Relaxed structures: Cu2InGaSe4

In Cu2InGaSe4, every Cu atom was replaced by Li, Ag or Au. Each began in the structure of Cu2InGaSe4, and the atoms and the lattice relaxed within its symmetry.

Cu2InGaSe4 (I-42m), relaxed in LDA (VASP):
{"group": "I-42m", "cell": {"a": 5.632, "c": 11.156}, "sites": [["Cu", "4d", 0, 0.5, 0.25], ["Ga", "2b", 0, 0, 0.5], ["In", "2a", 0, 0, 0], ["Se", "8i", 0.2361, 0.2361, 0.6365]]}

Cu2InGaSe4 (I-42m), relaxed in rMS-RPBEl (VASP):
{"group": "I-42m", "cell": {"a": 5.747, "c": 11.451}, "sites": [["Cu", "4d", 0, 0.5, 0.25], ["Ga", "2b", 0, 0, 0.5], ["In", "2a", 0, 0, 0], ["Se", "8i", 0.2363, 0.2363, 0.635]]}

Cu2InGaSe4 (I-42m), relaxed in r2SCANh (our DFT code):
{"group": "I-42m", "cell": {"a": 5.695, "c": 11.372}, "sites": [["Cu", "4d", 0, 0.5, 0.25], ["Ga", "2b", 0, 0, 0.5], ["In", "2a", 0, 0, 0], ["Se", "8i", 0.236, 0.236, 0.6328]]}

Cu2InGaSe4 (I-42m), relaxed in optB88-vdW (CP2K):
{"group": "I-42m", "cell": {"a": 5.814, "c": 11.539}, "sites": [["Cu", "4d", 0, 0.5, 0.25], ["Ga", "2b", 0, 0, 0.5], ["In", "2a", 0, 0, 0], ["Se", "8i", 0.2364, 0.2364, 0.6352]]}

Li2InGaSe4 (I-42m), relaxed in r2SCAN (our DFT code):
{"group": "I-42m", "cell": {"a": 5.708, "c": 12.047}, "sites": [["Ga", "2b", 0, 0, 0.5], ["In", "2a", 0, 0, 0], ["Li", "4d", 0, 0.5, 0.25], ["Se", "8i", 0.2354, 0.2354, 0.6245]]}

Li2InGaSe4 (I-42m), relaxed in PBEsol (our DFT code):
{"group": "I-42m", "cell": {"a": 5.68, "c": 11.959}, "sites": [["Ga", "2b", 0, 0, 0.5], ["In", "2a", 0, 0, 0], ["Li", "4d", 0, 0.5, 0.25], ["Se", "8i", 0.2356, 0.2356, 0.6258]]}

Li2InGaSe4 (I-42m), relaxed in LDA (VASP):
{"group": "I-42m", "cell": {"a": 5.632, "c": 11.769}, "sites": [["Ga", "2b", 0, 0, 0.5], ["In", "2a", 0, 0, 0], ["Li", "4d", 0, 0.5, 0.25], ["Se", "8i", 0.2355, 0.2355, 0.627]]}

Li2InGaSe4 (I-42m), relaxed in rMS-RPBEl (VASP):
{"group": "I-42m", "cell": {"a": 5.771, "c": 12.275}, "sites": [["Ga", "2b", 0, 0, 0.5], ["In", "2a", 0, 0, 0], ["Li", "4d", 0, 0.5, 0.25], ["Se", "8i", 0.2358, 0.2358, 0.6228]]}

Li2InGaSe4 (I-42m), relaxed in r2SCAN+SOC (our DFT code):
{"group": "I-42m", "cell": {"a": 5.708, "c": 12.047}, "sites": [["Ga", "2b", 0, 0, 0.5], ["In", "2a", 0, 0, 0], ["Li", "4d", 0, 0.5, 0.25], ["Se", "8i", 0.2354, 0.2354, 0.6245]]}

Li2InGaSe4 (I-42m), relaxed in r2SCANh (our DFT code):
{"group": "I-42m", "cell": {"a": 5.694, "c": 12.038}, "sites": [["Ga", "2b", 0, 0, 0.5], ["In", "2a", 0, 0, 0], ["Li", "4d", 0, 0.5, 0.25], ["Se", "8i", 0.2356, 0.2356, 0.6241]]}

Li2InGaSe4 (I-42m), relaxed in HSE06 (our DFT code):
{"group": "I-42m", "cell": {"a": 5.71, "c": 12.064}, "sites": [["Ga", "2b", 0, 0, 0.5], ["In", "2a", 0, 0, 0], ["Li", "4d", 0, 0.5, 0.25], ["Se", "8i", 0.236, 0.236, 0.6242]]}

Ag2InGaSe4 (I-42m), relaxed in LDA (VASP):
{"group": "I-42m", "cell": {"a": 5.748, "c": 12.09}, "sites": [["Ag", "4d", 0, 0.5, 0.25], ["Ga", "2b", 0, 0, 0.5], ["In", "2a", 0, 0, 0], ["Se", "8i", 0.2358, 0.2358, 0.6217]]}

Ag2InGaSe4 (I-42m), relaxed in rMS-RPBEl (VASP):
{"group": "I-42m", "cell": {"a": 5.857, "c": 12.603}, "sites": [["Ag", "4d", 0, 0.5, 0.25], ["Ga", "2b", 0, 0, 0.5], ["In", "2a", 0, 0, 0], ["Se", "8i", 0.2361, 0.2361, 0.6187]]}

Ag2InGaSe4 (I-42m), relaxed in r2SCAN+SOC (our DFT code):
{"group": "I-42m", "cell": {"a": 5.79, "c": 12.59}, "sites": [["Ag", "4d", 0, 0.5, 0.25], ["Ga", "2b", 0, 0, 0.5], ["In", "2a", 0, 0, 0], ["Se", "8i", 0.2357, 0.2357, 0.6177]]}

Ag2InGaSe4 (I-42m), relaxed in r2SCANh (our DFT code):
{"group": "I-42m", "cell": {"a": 5.771, "c": 12.623}, "sites": [["Ag", "4d", 0, 0.5, 0.25], ["Ga", "2b", 0, 0, 0.5], ["In", "2a", 0, 0, 0], ["Se", "8i", 0.2358, 0.2358, 0.6168]]}

Ag2InGaSe4 (I-42m), relaxed in HSE06 (our DFT code):
{"group": "I-42m", "cell": {"a": 5.801, "c": 12.652}, "sites": [["Ag", "4d", 0, 0.5, 0.25], ["Ga", "2b", 0, 0, 0.5], ["In", "2a", 0, 0, 0], ["Se", "8i", 0.2362, 0.2362, 0.6166]]}

Au2InGaSe4 (I-42m), unstable to distortion according to a learned potential, relaxed in PBEsol (our DFT code):
{"group": "I-42m", "cell": {"a": 5.868, "c": 11.911}, "sites": [["Au", "4d", 0, 0.5, 0.25], ["Ga", "2b", 0, 0, 0.5], ["In", "2a", 0, 0, 0], ["Se", "8i", 0.2362, 0.2362, 0.624]]}

Au2InGaSe4 (I-42m), unstable to distortion according to a learned potential, relaxed in LDA (VASP):
{"group": "I-42m", "cell": {"a": 5.823, "c": 11.797}, "sites": [["Au", "4d", 0, 0.5, 0.25], ["Ga", "2b", 0, 0, 0.5], ["In", "2a", 0, 0, 0], ["Se", "8i", 0.2361, 0.2361, 0.624]]}

Au2InGaSe4 (I-42m), unstable to distortion according to a learned potential, relaxed in rMS-RPBEl (VASP):
{"group": "I-42m", "cell": {"a": 5.925, "c": 12.053}, "sites": [["Au", "4d", 0, 0.5, 0.25], ["Ga", "2b", 0, 0, 0.5], ["In", "2a", 0, 0, 0], ["Se", "8i", 0.2363, 0.2363, 0.6243]]}

Au2InGaSe4 (I-42m), unstable to distortion according to a learned potential, relaxed in r2SCAN+SOC (our DFT code):
{"group": "I-42m", "cell": {"a": 5.87, "c": 12.053}, "sites": [["Au", "4d", 0, 0.5, 0.25], ["Ga", "2b", 0, 0, 0.5], ["In", "2a", 0, 0, 0], ["Se", "8i", 0.2359, 0.2359, 0.6222]]}

Au2InGaSe4 (I-42m), unstable to distortion according to a learned potential, relaxed in HSE06 (VASP):
{"group": "I-42m", "cell": {"a": 5.854, "c": 12.186}, "sites": [["Au", "4d", 0, 0.5, 0.25], ["Ga", "2b", 0, 0, 0.5], ["In", "2a", 0, 0, 0], ["Se", "8i", 0.2365, 0.2365, 0.6206]]}

Au2InGaSe4 (I-42m), unstable to distortion according to a learned potential, relaxed in optB88-vdW (CP2K):
{"group": "I-42m", "cell": {"a": 5.966, "c": 12.287}, "sites": [["Au", "4d", 0, 0.5, 0.25], ["Ga", "2b", 0, 0, 0.5], ["In", "2a", 0, 0, 0], ["Se", "8i", 0.2363, 0.2363, 0.6231]]}
